Relaxed structures: In2GaAlO4

In In2GaAlO4, one Ga atom in 4 was replaced by Si or Sn. All runs used one cell of 32 atoms, in which the atoms and the lattice relaxed.

Si substituting for Ga in In2GaAlO4 (P-3m1), 1 in 4, relaxed in PBEsol (VASP):
{"group": "P-3m1", "cell": {"a": 5.855, "c": 13.154}, "sites": [["Al", "1a", 0, 0, 0], ["Al", "3e", 0, 0.5, 0], ["Ga", "3f", 0, 0.5, 0.5], ["In", "2d", "1/3", "2/3", 0.2448], ["In", "6i", 0.1661, 0.3322, 0.7556], ["O", "2d", "1/3", "2/3", 0.0728], ["O", "2d", "1/3", "2/3", 0.4257], ["O", "6i", 0.1525, 0.3051, 0.5747], ["O", "6i", 0.1668, 0.3336, 0.9274], ["Si", "1b", 0, 0, 0.5]]}

Sn substituting for Ga in In2GaAlO4 (P-3m1), 1 in 4, relaxed in PBEsol (VASP):
{"group": "P-3m1", "cell": {"a": 5.946, "c": 13.263}, "sites": [["Al", "1a", 0, 0, 0], ["Al", "3e", 0, 0.5, 0], ["Ga", "3f", 0, 0.5, 0.5], ["In", "2d", "1/3", "2/3", 0.2458], ["In", "6i", 0.167, 0.334, 0.7594], ["O", "2d", "1/3", "2/3", 0.0715], ["O", "2d", "1/3", "2/3", 0.4231], ["O", "6i", 0.1666, 0.3331, 0.929], ["O", "6i", 0.1712, 0.3425, 0.5799], ["Sn", "1b", 0, 0, 0.5]]}
